Magnetic moments of CuNi3Fe8O16 (C2)

The starting structure is that of Co3ZnFe8O16 (P-4m2), with Co replaced by Ni, and Zn replaced by Cu.

VASP relaxed the atoms and the lattice in PBE+U, with PBE PAW potentials (O, Fe_pv, Ni_pv, Cu), a 520 eV cutoff, Gaussian smearing of 0.05 eV, U = 5.3 eV on Fe d, U = 6.2 eV on Ni d and 4×4×3 k-points along the computed cell's own vectors. r2SCAN was run once at that geometry, with no U, from the same starting spins. The spins are collinear and spin–orbit coupling is left out, so no moment has an orbital part. An atom's moment is the part within a sphere round it, so the atoms' moments needn't add up to the cell's. In a test, such moments on V to Ni lay typically 0.2 to 0.4 μB from measured ordered moments. In a test, a search of spin orders like the one below ended with antiparallel spins for three in four known antiferromagnets, and with parallel ones for seven in eight ferromagnets.

Computing times, on virtual CPUs of a shared server
Method | k-points | Work | Runs | Total CPU time
PBE+U (VASP) | 4×4×3 | 1 cell of 28 atoms, relaxed | 21 | 59 h
r2SCAN (VASP) | 4×4×3 | 1 cell of 28 atoms, fixed geometry | 1 | 12 h
A total includes any relaxation, mostly from another method's geometry, and further runs for band edges, spin states, other properties or references, whose cells and meshes can differ.

The relaxed crystal lies within 0.1 Å of the higher symmetry C222. In a test of crystals so near a higher symmetry, about one in twenty had stopped over 1 meV per atom short of its minimum. In a metal, r2SCAN tends to overstate moments. The PBE+U formation energy is against the pure elements, each relaxed by the same method but with no U on Fe or Ni. It includes the fitted corrections of Wang et al. (2021) that the Materials Project uses: −0.687 eV for each O, −2.256 eV for each Fe and −2.541 eV for each Ni. In a test on known compounds, such values lay typically 0.05 eV per atom from measured enthalpies, and over 0.18 in one case of ten. It doesn't show whether the crystal is stable against other compounds.

The crystal is monoclinic, C2 (No. 5), with a = 8.549 Å, b = 8.459 Å, c = 8.557 Å, β = 90.1°. These and the sites are of the conventional cell, and the computed one has 28 atoms.

Element | Site | Position | Spin moment in PBE+U (μB) | Spin moment in r2SCAN (μB)
O | 4c | 0.1117, 0.6158, 0.3881 | 0.10 | 0.14
O | 4c | 0.1126, 0.1171, 0.8871 | 0.10 | 0.14
O | 4c | 0.1151, 0.3837, 0.6158 | −0.06 | −0.04
O | 4c | 0.1152, 0.8854, 0.1148 | −0.06 | −0.04
O | 4c | 0.3635, 0.1349, 0.1349 | 0.00 | 0.01
O | 4c | 0.1347, 0.1335, 0.3657 | 0.05 | 0.04
O | 4c | 0.3616, 0.3666, 0.3619 | −0.10 | −0.14
O | 4c | 0.1366, 0.3646, 0.1367 | −0.15 | −0.15
Fe | 4c | 0.1234, 0.3751, 0.3760 | −4.28 | −4.07
Fe | 4c | 0.3751, 0.3766, 0.1237 | −4.28 | −4.06
Fe | 4c | 0.1252, 0.1264, 0.1259 | 4.26 | 4.02
Fe | 4c | 0.3735, 0.1251, 0.3741 | 4.28 | 4.06
Ni | 2b | 0, 0.9962, 1/2 | −1.81 | −1.66
Ni | 4c | 0.2495, 0.7475, 0.2491 | 1.81 | 1.66
Cu | 2a | 0, 0.4993, 0 | −0.54 | −0.49

Net spin moment of the 28-atom cell: PBE+U gives 1.00 μB, r2SCAN gives 1.00 μB
Formation energy: PBE+U gives −1.496 eV/atom
Volume: PBE+U gives 11.05 Å³ per atom

In PBE+U the state given has antiparallel spins that don't cancel, and no gap or one of under 0.1 eV. Its spins started with sizes of 5 μB on Fe, 1 μB on Ni and 1 μB on Cu. The crystal was first relaxed from a start with parallel spins, and two other patterns of signs were then tried at that geometry. The lower lay 47 meV per atom of Cu, Fe or Ni below the first state, so it was relaxed in its turn and is the one given. The first had antiparallel spins that don't cancel, with a net moment of 45.00 μB for this cell. An order that wasn't tried may lie lower. The relaxation kept the symmetry of the atoms and their starting spins. Any distortions of under 0.02 Å were then averaged out. The crystal started in the space group P-4m2 and ended in C2. That change may belong to this one state at 0 K, and need not be seen in a sample.